Relaxed structures: Fe5B2Si

A uniaxial stress strained Fe5B2Si along [100]. Positive strain is tensile. The atoms and the rest of the lattice relaxed, so that the only stress is the imposed one.

Fe5B2Si (I4/mcm), spin-polarized, relaxed in r2SCAN (VASP):
{"group": "I4/mcm", "cell": {"a": 5.546, "c": 10.272}, "sites": [["B", "8h", 0.1175, 0.3825, 0], ["Fe", "4c", 0, 0, 0], ["Fe", "16l", 0.1686, 0.3314, 0.362], ["Si", "4a", 0, 0, 0.25]]}

Fe5B2Si (I4/mcm), +0.8% uniaxial strain along [100], spin-polarized, relaxed in r2SCAN (VASP):
{"group": "Ibam", "cell": {"a": 5.534, "b": 5.591, "c": 10.244}, "sites": [["B", "8j", 0.1176, 0.3828, 0], ["Fe", "4c", 0, 0, 0], ["Fe", "16k", 0.1682, 0.331, 0.362], ["Si", "4a", 0, 0, 0.25]]}

Fe5B2Si (I4/mcm), +0.8% uniaxial strain along [100], spin-polarized, relaxed in PBEsol (VASP):
{"group": "Ibam", "cell": {"a": 5.432, "b": 5.488, "c": 10.076}, "sites": [["B", "8j", 0.1223, 0.3786, 0], ["Fe", "4c", 0, 0, 0], ["Fe", "16k", 0.1661, 0.3327, 0.3632], ["Si", "4a", 0, 0, 0.25]]}

Fe5B2Si (I4/mcm), +1.6% uniaxial strain along [100], spin-polarized, relaxed in r2SCAN (VASP):
{"group": "Ibam", "cell": {"a": 5.522, "b": 5.635, "c": 10.217}, "sites": [["B", "8j", 0.1178, 0.3831, 0], ["Fe", "4c", 0, 0, 0], ["Fe", "16k", 0.1678, 0.3305, 0.3619], ["Si", "4a", 0, 0, 0.25]]}

Fe5B2Si (I4/mcm), +1.6% uniaxial strain along [100], spin-polarized, relaxed in PBEsol (VASP):
{"group": "Ibam", "cell": {"a": 5.421, "b": 5.531, "c": 10.037}, "sites": [["B", "8j", 0.1228, 0.379, 0], ["Fe", "4c", 0, 0, 0], ["Fe", "16k", 0.1654, 0.3322, 0.3632], ["Si", "4a", 0, 0, 0.25]]}

Fe5B2Si (I4/mcm), +2.4% uniaxial strain along [100], spin-polarized, relaxed in r2SCAN (VASP):
{"group": "Ibam", "cell": {"a": 5.51, "b": 5.68, "c": 10.191}, "sites": [["B", "8j", 0.118, 0.3835, 0], ["Fe", "4c", 0, 0, 0], ["Fe", "16k", 0.1674, 0.33, 0.3618], ["Si", "4a", 0, 0, 0.25]]}

Fe5B2Si (I4/mcm), +2.4% uniaxial strain along [100], spin-polarized, relaxed in PBEsol (VASP):
{"group": "Ibam", "cell": {"a": 5.41, "b": 5.575, "c": 9.997}, "sites": [["B", "8j", 0.1234, 0.3796, 0], ["Fe", "4c", 0, 0, 0], ["Fe", "16k", 0.1647, 0.3316, 0.3632], ["Si", "4a", 0, 0, 0.25]]}

Fe5B2Si (I4/mcm), +2.4% uniaxial strain along [100], other dimensions held, spin-polarized, relaxed in r2SCAN (VASP):
{"group": "Ibam", "cell": {"a": 5.547, "b": 5.68, "c": 10.271}, "sites": [["B", "8j", 0.1172, 0.3838, 0], ["Fe", "4c", 0, 0, 0], ["Fe", "16k", 0.168, 0.33, 0.3621], ["Si", "4a", 0, 0, 0.25]]}

Fe5B2Si (I4/mcm), +2.4% uniaxial strain along [100], other dimensions held, spin-polarized, relaxed in PBEsol (VASP):
{"group": "Ibam", "cell": {"a": 5.444, "b": 5.575, "c": 10.113}, "sites": [["B", "8j", 0.1218, 0.3803, 0], ["Fe", "4c", 0, 0, 0], ["Fe", "16k", 0.1665, 0.3307, 0.3637], ["Si", "4a", 0, 0, 0.25]]}
